Relaxed structures: InGaAl5P7

Biaxial strain was applied to InGaAl5P7 in the (0001) plane. Positive strain is tensile. Indices refer to the conventional cell of the ordered crystal (R3m). The atoms and the rest of the lattice relaxed, so that the only stress is the imposed one.

InGaAl5P7 (R3m), relaxed in revPBE0:
{"group": "R3m", "cell": {"a": 3.924, "c": 67.41}, "sites": [["Al", "3a", 0, 0, 0.1441], ["Al", "3a", 0, 0, 0.2845], ["Al", "3a", 0, 0, 0.4307], ["Al", "3a", 0, 0, 0.8576], ["Al", "3a", 0, 0, 0.998], ["Ga", "3a", 0, 0, 0.571], ["In", "3a", 0, 0, 0.714], ["P", "3a", 0, 0, 0.1088], ["P", "3a", 0, 0, 0.2493], ["P", "3a", 0, 0, 0.3956], ["P", "3a", 0, 0, 0.5357], ["P", "3a", 0, 0, 0.676], ["P", "3a", 0, 0, 0.8223], ["P", "3a", 0, 0, 0.9626]]}

InGaAl5P7 (R3m), -1% biaxial strain in the (0001) plane, relaxed in HSE06:
{"group": "R3m", "cell": {"a": 3.873, "c": 67.519}, "sites": [["Al", "3a", 0, 0, 0.0022], ["Al", "3a", 0, 0, 0.1425], ["Al", "3a", 0, 0, 0.5694], ["Al", "3a", 0, 0, 0.7156], ["Al", "3a", 0, 0, 0.856], ["Ga", "3a", 0, 0, 0.4291], ["In", "3a", 0, 0, 0.2862], ["P", "3a", 0, 0, 0.0373], ["P", "3a", 0, 0, 0.1776], ["P", "3a", 0, 0, 0.3239], ["P", "3a", 0, 0, 0.4642], ["P", "3a", 0, 0, 0.6042], ["P", "3a", 0, 0, 0.7507], ["P", "3a", 0, 0, 0.8911]]}

InGaAl5P7 (R3m), -1% biaxial strain in the (0001) plane, relaxed in PBEsol:
{"group": "R3m", "cell": {"a": 3.866, "c": 67.4}, "sites": [["Al", "3a", 0, 0, 0.144], ["Al", "3a", 0, 0, 0.2843], ["Al", "3a", 0, 0, 0.4306], ["Al", "3a", 0, 0, 0.8576], ["Al", "3a", 0, 0, 0.9978], ["Ga", "3a", 0, 0, 0.5709], ["In", "3a", 0, 0, 0.7137], ["P", "3a", 0, 0, 0.1089], ["P", "3a", 0, 0, 0.2492], ["P", "3a", 0, 0, 0.3957], ["P", "3a", 0, 0, 0.5359], ["P", "3a", 0, 0, 0.6761], ["P", "3a", 0, 0, 0.8225], ["P", "3a", 0, 0, 0.9627]]}

InGaAl5P7 (R3m), -1% biaxial strain in the (0001) plane, relaxed in r2SCAN:
{"group": "R3m", "cell": {"a": 3.873, "c": 67.538}, "sites": [["Al", "3a", 0, 0, 0.0022], ["Al", "3a", 0, 0, 0.1424], ["Al", "3a", 0, 0, 0.5694], ["Al", "3a", 0, 0, 0.7157], ["Al", "3a", 0, 0, 0.8559], ["Ga", "3a", 0, 0, 0.4291], ["In", "3a", 0, 0, 0.2863], ["P", "3a", 0, 0, 0.0374], ["P", "3a", 0, 0, 0.1775], ["P", "3a", 0, 0, 0.324], ["P", "3a", 0, 0, 0.4641], ["P", "3a", 0, 0, 0.6042], ["P", "3a", 0, 0, 0.7508], ["P", "3a", 0, 0, 0.891]]}

InGaAl5P7 (R3m), -1% biaxial strain in the (0001) plane, relaxed in revPBE0:
{"group": "R3m", "cell": {"a": 3.885, "c": 67.755}, "sites": [["Al", "3a", 0, 0, 0.144], ["Al", "3a", 0, 0, 0.2844], ["Al", "3a", 0, 0, 0.4306], ["Al", "3a", 0, 0, 0.8575], ["Al", "3a", 0, 0, 0.9978], ["Ga", "3a", 0, 0, 0.5709], ["In", "3a", 0, 0, 0.7138], ["P", "3a", 0, 0, 0.1089], ["P", "3a", 0, 0, 0.2493], ["P", "3a", 0, 0, 0.3958], ["P", "3a", 0, 0, 0.5358], ["P", "3a", 0, 0, 0.6761], ["P", "3a", 0, 0, 0.8224], ["P", "3a", 0, 0, 0.9627]]}

InGaAl5P7 (R3m), +1% biaxial strain in the (0001) plane, relaxed in HSE06:
{"group": "R3m", "cell": {"a": 3.951, "c": 66.825}, "sites": [["Al", "3a", 0, 0, 0.0019], ["Al", "3a", 0, 0, 0.1423], ["Al", "3a", 0, 0, 0.5693], ["Al", "3a", 0, 0, 0.7154], ["Al", "3a", 0, 0, 0.8558], ["Ga", "3a", 0, 0, 0.4289], ["In", "3a", 0, 0, 0.2859], ["P", "3a", 0, 0, 0.0375], ["P", "3a", 0, 0, 0.1779], ["P", "3a", 0, 0, 0.3241], ["P", "3a", 0, 0, 0.4644], ["P", "3a", 0, 0, 0.6045], ["P", "3a", 0, 0, 0.7508], ["P", "3a", 0, 0, 0.8914]]}

InGaAl5P7 (R3m), +1% biaxial strain in the (0001) plane, relaxed in PBEsol:
{"group": "R3m", "cell": {"a": 3.944, "c": 66.654}, "sites": [["Al", "3a", 0, 0, 0.1442], ["Al", "3a", 0, 0, 0.2846], ["Al", "3a", 0, 0, 0.4307], ["Al", "3a", 0, 0, 0.8578], ["Al", "3a", 0, 0, 0.9981], ["Ga", "3a", 0, 0, 0.5711], ["In", "3a", 0, 0, 0.714], ["P", "3a", 0, 0, 0.1086], ["P", "3a", 0, 0, 0.2491], ["P", "3a", 0, 0, 0.3955], ["P", "3a", 0, 0, 0.5357], ["P", "3a", 0, 0, 0.6759], ["P", "3a", 0, 0, 0.8222], ["P", "3a", 0, 0, 0.9625]]}

InGaAl5P7 (R3m), +1% biaxial strain in the (0001) plane, relaxed in r2SCAN:
{"group": "R3m", "cell": {"a": 3.951, "c": 66.859}, "sites": [["Al", "3a", 0, 0, 0.002], ["Al", "3a", 0, 0, 0.1423], ["Al", "3a", 0, 0, 0.5692], ["Al", "3a", 0, 0, 0.7155], ["Al", "3a", 0, 0, 0.8558], ["Ga", "3a", 0, 0, 0.4289], ["In", "3a", 0, 0, 0.2859], ["P", "3a", 0, 0, 0.0375], ["P", "3a", 0, 0, 0.1778], ["P", "3a", 0, 0, 0.3241], ["P", "3a", 0, 0, 0.4644], ["P", "3a", 0, 0, 0.6045], ["P", "3a", 0, 0, 0.7509], ["P", "3a", 0, 0, 0.8913]]}

InGaAl5P7 (R3m), +1% biaxial strain in the (0001) plane, relaxed in revPBE0:
{"group": "R3m", "cell": {"a": 3.963, "c": 67.078}, "sites": [["Al", "3a", 0, 0, 0.0019], ["Al", "3a", 0, 0, 0.1424], ["Al", "3a", 0, 0, 0.5693], ["Al", "3a", 0, 0, 0.7154], ["Al", "3a", 0, 0, 0.8559], ["Ga", "3a", 0, 0, 0.4289], ["In", "3a", 0, 0, 0.2859], ["P", "3a", 0, 0, 0.0374], ["P", "3a", 0, 0, 0.1779], ["P", "3a", 0, 0, 0.324], ["P", "3a", 0, 0, 0.4644], ["P", "3a", 0, 0, 0.6045], ["P", "3a", 0, 0, 0.7508], ["P", "3a", 0, 0, 0.8913]]}

InGaAl5P7 (R3m), +2% biaxial strain in the (0001) plane, relaxed in HSE06:
{"group": "R3m", "cell": {"a": 3.99, "c": 66.497}, "sites": [["Al", "3a", 0, 0, 0.1442], ["Al", "3a", 0, 0, 0.2847], ["Al", "3a", 0, 0, 0.4308], ["Al", "3a", 0, 0, 0.8577], ["Al", "3a", 0, 0, 0.9982], ["Ga", "3a", 0, 0, 0.5712], ["In", "3a", 0, 0, 0.7143], ["P", "3a", 0, 0, 0.1085], ["P", "3a", 0, 0, 0.2491], ["P", "3a", 0, 0, 0.3954], ["P", "3a", 0, 0, 0.5355], ["P", "3a", 0, 0, 0.6759], ["P", "3a", 0, 0, 0.822], ["P", "3a", 0, 0, 0.9625]]}

InGaAl5P7 (R3m), +2% biaxial strain in the (0001) plane, relaxed in PBEsol:
{"group": "R3m", "cell": {"a": 3.983, "c": 66.301}, "sites": [["Al", "3a", 0, 0, 0.0018], ["Al", "3a", 0, 0, 0.1422], ["Al", "3a", 0, 0, 0.5692], ["Al", "3a", 0, 0, 0.7153], ["Al", "3a", 0, 0, 0.8557], ["Ga", "3a", 0, 0, 0.4288], ["In", "3a", 0, 0, 0.2858], ["P", "3a", 0, 0, 0.0376], ["P", "3a", 0, 0, 0.1779], ["P", "3a", 0, 0, 0.3242], ["P", "3a", 0, 0, 0.4645], ["P", "3a", 0, 0, 0.6047], ["P", "3a", 0, 0, 0.751], ["P", "3a", 0, 0, 0.8915]]}

InGaAl5P7 (R3m), +2% biaxial strain in the (0001) plane, relaxed in r2SCAN:
{"group": "R3m", "cell": {"a": 3.991, "c": 66.538}, "sites": [["Al", "3a", 0, 0, 0.1443], ["Al", "3a", 0, 0, 0.2847], ["Al", "3a", 0, 0, 0.4308], ["Al", "3a", 0, 0, 0.8578], ["Al", "3a", 0, 0, 0.9981], ["Ga", "3a", 0, 0, 0.5712], ["In", "3a", 0, 0, 0.7142], ["P", "3a", 0, 0, 0.1086], ["P", "3a", 0, 0, 0.2491], ["P", "3a", 0, 0, 0.3954], ["P", "3a", 0, 0, 0.5355], ["P", "3a", 0, 0, 0.6758], ["P", "3a", 0, 0, 0.8221], ["P", "3a", 0, 0, 0.9624]]}

InGaAl5P7 (R3m), +2% biaxial strain in the (0001) plane, relaxed in revPBE0:
{"group": "R3m", "cell": {"a": 4.003, "c": 66.758}, "sites": [["Al", "3a", 0, 0, 0.1442], ["Al", "3a", 0, 0, 0.2847], ["Al", "3a", 0, 0, 0.4308], ["Al", "3a", 0, 0, 0.8577], ["Al", "3a", 0, 0, 0.9982], ["Ga", "3a", 0, 0, 0.5712], ["In", "3a", 0, 0, 0.7143], ["P", "3a", 0, 0, 0.1085], ["P", "3a", 0, 0, 0.2491], ["P", "3a", 0, 0, 0.3954], ["P", "3a", 0, 0, 0.5355], ["P", "3a", 0, 0, 0.6759], ["P", "3a", 0, 0, 0.822], ["P", "3a", 0, 0, 0.9625]]}

InGaAl5P7 (R3m), +2% biaxial strain in the (0001) plane, other dimensions held, relaxed in HSE06:
{"group": "R3m", "cell": {"a": 3.99, "c": 67.165}, "sites": [["Al", "3a", 0, 0, 0.1441], ["Al", "3a", 0, 0, 0.2847], ["Al", "3a", 0, 0, 0.4307], ["Al", "3a", 0, 0, 0.8577], ["Al", "3a", 0, 0, 0.9981], ["Ga", "3a", 0, 0, 0.5711], ["In", "3a", 0, 0, 0.7142], ["P", "3a", 0, 0, 0.1086], ["P", "3a", 0, 0, 0.2492], ["P", "3a", 0, 0, 0.3954], ["P", "3a", 0, 0, 0.5355], ["P", "3a", 0, 0, 0.676], ["P", "3a", 0, 0, 0.8221], ["P", "3a", 0, 0, 0.9626]]}

InGaAl5P7 (R3m), +2% biaxial strain in the (0001) plane, other dimensions held, relaxed in PBEsol:
{"group": "R3m", "cell": {"a": 3.983, "c": 67.02}, "sites": [["Al", "3a", 0, 0, 0.0019], ["Al", "3a", 0, 0, 0.1422], ["Al", "3a", 0, 0, 0.5693], ["Al", "3a", 0, 0, 0.7154], ["Al", "3a", 0, 0, 0.8558], ["Ga", "3a", 0, 0, 0.4289], ["In", "3a", 0, 0, 0.2859], ["P", "3a", 0, 0, 0.0375], ["P", "3a", 0, 0, 0.1779], ["P", "3a", 0, 0, 0.3241], ["P", "3a", 0, 0, 0.4644], ["P", "3a", 0, 0, 0.6046], ["P", "3a", 0, 0, 0.7509], ["P", "3a", 0, 0, 0.8914]]}

InGaAl5P7 (R3m), +2% biaxial strain in the (0001) plane, other dimensions held, relaxed in r2SCAN:
{"group": "R3m", "cell": {"a": 3.991, "c": 67.193}, "sites": [["Al", "3a", 0, 0, 0.1442], ["Al", "3a", 0, 0, 0.2846], ["Al", "3a", 0, 0, 0.4307], ["Al", "3a", 0, 0, 0.8577], ["Al", "3a", 0, 0, 0.9981], ["Ga", "3a", 0, 0, 0.5711], ["In", "3a", 0, 0, 0.7142], ["P", "3a", 0, 0, 0.1086], ["P", "3a", 0, 0, 0.2491], ["P", "3a", 0, 0, 0.3955], ["P", "3a", 0, 0, 0.5356], ["P", "3a", 0, 0, 0.6759], ["P", "3a", 0, 0, 0.8222], ["P", "3a", 0, 0, 0.9625]]}

InGaAl5P7 (R3m), +2% biaxial strain in the (0001) plane, other dimensions held, relaxed in revPBE0:
{"group": "R3m", "cell": {"a": 4.003, "c": 67.41}, "sites": [["Al", "3a", 0, 0, 0.1441], ["Al", "3a", 0, 0, 0.2846], ["Al", "3a", 0, 0, 0.4307], ["Al", "3a", 0, 0, 0.8576], ["Al", "3a", 0, 0, 0.9981], ["Ga", "3a", 0, 0, 0.5711], ["In", "3a", 0, 0, 0.7142], ["P", "3a", 0, 0, 0.1086], ["P", "3a", 0, 0, 0.2492], ["P", "3a", 0, 0, 0.3954], ["P", "3a", 0, 0, 0.5355], ["P", "3a", 0, 0, 0.676], ["P", "3a", 0, 0, 0.8221], ["P", "3a", 0, 0, 0.9626]]}
